Relaxed structures: HfZrMoN3

One point defect at a time was put into HfZrMoN3: N vacancy (next to 3 Hf and 3 Zr); Mo-on-Zr antisite; Zr-on-Mo antisite. The perfect cell has 48 atoms. Its lattice was held, and the atoms relaxed.

A neutral N vacancy (next to 3 Hf and 3 Zr) in HfZrMoN3 (P63mc), 48-atom cell, relaxed in r2SCAN:
{"group": "P3m1", "cell": {"a": 6.096, "c": 16.645}, "sites": [["Hf", "1b", "1/3", "2/3", 0.7473], ["Hf", "1c", "2/3", "1/3", 0.2493], ["Hf", "3d", 0.1666, 0.3333, 0.2492], ["Hf", "3d", 0.338, 0.169, 0.7497], ["Mo", "1b", "1/3", "2/3", 0.4171], ["Mo", "1c", "2/3", "1/3", 0.9174], ["Mo", "3d", 0.1667, 0.3335, 0.916], ["Mo", "3d", 0.3349, 0.1675, 0.4178], ["N", "1a", 0, 0, 0.1686], ["N", "1a", 0, 0, 0.3373], ["N", "1a", 0, 0, 0.4943], ["N", "1a", 0, 0, 0.8363], ["N", "1a", 0, 0, 0.9934], ["N", "3d", 0.0004, 0.5002, 0.9937], ["N", "3d", 0.0014, 0.5007, 0.8371], ["N", "3d", 0.5, 0, 0.3368], ["N", "3d", 0.5, 0, 0.1686], ["N", "3d", 0.5004, 0.0008, 0.6685], ["N", "3d", 0.5005, 0.0009, 0.4936], ["Zr", "1b", "1/3", "2/3", 0.0847], ["Zr", "1c", "2/3", "1/3", 0.5855], ["Zr", "3d", 0.1688, 0.3377, 0.5843], ["Zr", "3d", 0.3334, 0.1667, 0.0847]]}

A neutral N vacancy (next to 3 Hf and 3 Zr) in HfZrMoN3 (P63mc), 48-atom cell, relaxed in PBEsol:
{"group": "P3m1", "cell": {"a": 6.066, "c": 16.471}, "sites": [["Hf", "1b", "1/3", "2/3", 0.7479], ["Hf", "1c", "2/3", "1/3", 0.2495], ["Hf", "3d", 0.1666, 0.3332, 0.2493], ["Hf", "3d", 0.3372, 0.1686, 0.7501], ["Mo", "1b", "1/3", "2/3", 0.4169], ["Mo", "1c", "2/3", "1/3", 0.9176], ["Mo", "3d", 0.1666, 0.3333, 0.9161], ["Mo", "3d", 0.3347, 0.1673, 0.4181], ["N", "1a", 0, 0, 0.1683], ["N", "1a", 0, 0, 0.3376], ["N", "1a", 0, 0, 0.4948], ["N", "1a", 0, 0, 0.8362], ["N", "1a", 0, 0, 0.9936], ["N", "3d", 0.0003, 0.5002, 0.8374], ["N", "3d", 0.0004, 0.5002, 0.9939], ["N", "3d", 0.5, 0, 0.4936], ["N", "3d", 0.5, 0, 0.1682], ["N", "3d", 0.5001, 0.0001, 0.3371], ["N", "3d", 0.5004, 0.0009, 0.6682], ["Zr", "1b", "1/3", "2/3", 0.0843], ["Zr", "1c", "2/3", "1/3", 0.585], ["Zr", "3d", 0.1687, 0.3374, 0.5837], ["Zr", "3d", 0.3334, 0.1667, 0.0844]]}

A neutral Mo-on-Zr antisite in HfZrMoN3 (P63mc), 48-atom cell, relaxed in r2SCAN:
{"group": "P3m1", "cell": {"a": 6.096, "c": 16.645}, "sites": [["Hf", "1a", 0, 0, 0.2493], ["Hf", "1c", "2/3", "1/3", 0.7487], ["Hf", "3d", 0.0004, 0.5002, 0.2494], ["Hf", "3d", 0.1659, 0.3318, 0.7491], ["Mo", "1a", 0, 0, 0.5838], ["Mo", "1a", 0, 0, 0.916], ["Mo", "1c", "2/3", "1/3", 0.4146], ["Mo", "3d", 0.0001, 0.5001, 0.9167], ["Mo", "3d", 0.1661, 0.3323, 0.4171], ["N", "1b", "1/3", "2/3", 0.1688], ["N", "1b", "1/3", "2/3", 0.3388], ["N", "1b", "1/3", "2/3", 0.4948], ["N", "1b", "1/3", "2/3", 0.6669], ["N", "1b", "1/3", "2/3", 0.8369], ["N", "1b", "1/3", "2/3", 0.9937], ["N", "3d", 0.3252, 0.1626, 0.4965], ["N", "3d", 0.328, 0.164, 0.6666], ["N", "3d", 0.3328, 0.1664, 0.3387], ["N", "3d", 0.3333, 0.1666, 0.1686], ["N", "3d", 0.3334, 0.1667, 0.9933], ["N", "3d", 0.3355, 0.1678, 0.8362], ["Zr", "1c", "2/3", "1/3", 0.0848], ["Zr", "3d", 0.1666, 0.3332, 0.0847], ["Zr", "3d", 0.5004, 0.0008, 0.5839]]}

A neutral Mo-on-Zr antisite in HfZrMoN3 (P63mc), 48-atom cell, relaxed in PBEsol:
{"group": "P3m1", "cell": {"a": 6.066, "c": 16.471}, "sites": [["Hf", "1a", 0, 0, 0.2496], ["Hf", "1c", "2/3", "1/3", 0.7485], ["Hf", "3d", 0.0003, 0.5001, 0.2498], ["Hf", "3d", 0.1662, 0.3324, 0.7492], ["Mo", "1a", 0, 0, 0.5842], ["Mo", "1a", 0, 0, 0.916], ["Mo", "1c", "2/3", "1/3", 0.4146], ["Mo", "3d", 0.1661, 0.3321, 0.4173], ["Mo", "3d", 0.5, 0.0001, 0.9168], ["N", "1b", "1/3", "2/3", 0.1685], ["N", "1b", "1/3", "2/3", 0.3392], ["N", "1b", "1/3", "2/3", 0.4951], ["N", "1b", "1/3", "2/3", 0.6668], ["N", "1b", "1/3", "2/3", 0.8369], ["N", "1b", "1/3", "2/3", 0.9936], ["N", "3d", 0.3235, 0.1617, 0.497], ["N", "3d", 0.3271, 0.1636, 0.666], ["N", "3d", 0.3326, 0.1663, 0.3391], ["N", "3d", 0.3333, 0.1666, 0.9933], ["N", "3d", 0.3333, 0.1667, 0.1683], ["N", "3d", 0.3354, 0.1677, 0.8363], ["Zr", "1c", "2/3", "1/3", 0.0844], ["Zr", "3d", 0.1666, 0.3333, 0.0843], ["Zr", "3d", 0.5001, 0.0002, 0.5834]]}

A neutral Zr-on-Mo antisite in HfZrMoN3 (P63mc), 48-atom cell, relaxed in r2SCAN:
{"group": "P3m1", "cell": {"a": 6.096, "c": 16.645}, "sites": [["Hf", "1a", 0, 0, 0.2496], ["Hf", "1c", "2/3", "1/3", 0.7481], ["Hf", "3d", 0.0005, 0.5002, 0.2491], ["Hf", "3d", 0.1665, 0.3329, 0.7481], ["Mo", "1c", "2/3", "1/3", 0.417], ["Mo", "3d", 0.0017, 0.5009, 0.9167], ["Mo", "3d", 0.1668, 0.3336, 0.4169], ["N", "1b", "1/3", "2/3", 0.1689], ["N", "1b", "1/3", "2/3", 0.337], ["N", "1b", "1/3", "2/3", 0.4937], ["N", "1b", "1/3", "2/3", 0.6682], ["N", "1b", "1/3", "2/3", 0.8371], ["N", "1b", "1/3", "2/3", 0.9939], ["N", "3d", 0.332, 0.166, 0.6678], ["N", "3d", 0.3326, 0.1663, 0.1692], ["N", "3d", 0.3335, 0.1668, 0.4937], ["N", "3d", 0.3336, 0.1668, 0.337], ["N", "3d", 0.3417, 0.1708, 0.9961], ["N", "3d", 0.3425, 0.1712, 0.8354], ["Zr", "1a", 0, 0, 0.584], ["Zr", "1a", 0, 0, 0.9162], ["Zr", "1c", "2/3", "1/3", 0.0856], ["Zr", "3d", 0.0004, 0.5002, 0.5846], ["Zr", "3d", 0.1665, 0.3331, 0.0856]]}

A neutral Zr-on-Mo antisite in HfZrMoN3 (P63mc), 48-atom cell, relaxed in PBEsol:
{"group": "P3m1", "cell": {"a": 6.066, "c": 16.471}, "sites": [["Hf", "1a", 0, 0, 0.2499], ["Hf", "1c", "2/3", "1/3", 0.7479], ["Hf", "3d", 0.0004, 0.5002, 0.2494], ["Hf", "3d", 0.1666, 0.3332, 0.7482], ["Mo", "1c", "2/3", "1/3", 0.4171], ["Mo", "3d", 0.0008, 0.5004, 0.9168], ["Mo", "3d", 0.1668, 0.3336, 0.417], ["N", "1b", "1/3", "2/3", 0.1686], ["N", "1b", "1/3", "2/3", 0.3374], ["N", "1b", "1/3", "2/3", 0.4938], ["N", "1b", "1/3", "2/3", 0.6678], ["N", "1b", "1/3", "2/3", 0.8377], ["N", "1b", "1/3", "2/3", 0.9938], ["N", "3d", 0.3319, 0.1659, 0.6673], ["N", "3d", 0.3325, 0.1662, 0.169], ["N", "3d", 0.3335, 0.1667, 0.4938], ["N", "3d", 0.3336, 0.1668, 0.3374], ["N", "3d", 0.3423, 0.1712, 0.996], ["N", "3d", 0.3432, 0.1716, 0.8358], ["Zr", "1a", 0, 0, 0.5835], ["Zr", "1a", 0, 0, 0.9162], ["Zr", "1c", "2/3", "1/3", 0.0856], ["Zr", "3d", 0.0004, 0.5002, 0.5841], ["Zr", "3d", 0.1666, 0.3333, 0.0853]]}
